Computed properties of ScPd2Al3 (P6/mmm)

This crystal was modelled from UNi2Al3 (P6/mmm) by replacing Ni by Pd, then replacing U by Sc.

How was it computed?
We optimised the atoms and lattice with plane-wave PBEsol in our DFT code, keeping the symmetry. For comparison we relaxed it with the hybrid HSE06 (our DFT code) and the machine-learned potential PET-OMat-S.

Computing times, on virtual CPUs of a shared AMD EPYC server
Method | k-points | One run
PBEsol (our DFT code) | 8×8×9 | 14 s on 1 CPU
r2SCAN (VASP) | 8×8×9 | not given
r2SCAN-L (VASP) | 8×8×9 | not given
HSE06 (our DFT code) | 7×7×7 | 93 s on 4 CPUs
PET-OMat-S | n/a | under 1 s on 1 CPU
One run is the wall time to compute the 6-atom cell from scratch, at fixed geometry with those k-points, plus any analysis of its bands, orbitals and charges, which differs between methods.

A machine-learned potential finds that this structure, once disturbed, distorts and gains at least 63 meV per atom. HSE06 tends to make a metal's bands too wide and its moments too large, so a GGA is often nearer to measurement. The density of states is a broadened average over interpolated bands, and can be 20% or more from the value at the Fermi level itself.

Where are the atoms?
The crystal is hexagonal (P6/mmm). Its primitive cell in fractional coordinates:
a, b, c = 5.227, 5.227, 4.157 Å; α, β, γ = 90°, 90°, 120°
Al 0.5 0 0.5
Al 0.5 0.5 0.5
Al 0 0.5 0.5
Pd 0.3333 0.6667 0
Pd 0.6667 0.3333 0
Sc 0 0 0

What is known of its stability?
At 0 K, PBEsol finds it unstable, with imaginary vibration at the zone centre (down to 42i cm⁻¹), though r2SCAN in the program VASP finds no imaginary vibration at the zone centre.

What does the calculation predict?
Property | PBEsol | HSE06 | PET-OMat-S
Formation energy (eV/atom) | −0.779 | −0.902 | −0.756
Volume per atom (Å³) | 16.39 | 16.62 | 16.94
Bulk modulus (GPa) | 127 | n/a | 117
Density of states at E_F (states/eV per atom) | 0.43 | 0.37 | n/a
Shear modulus (GPa) | 71 | n/a | 58
Debye temperature from elasticity (K) | 461 | n/a | 420
Highest phonon at Γ (cm⁻¹) | 508 | 491 | 482

It has no band gap in PBEsol. It has none in HSE06 either.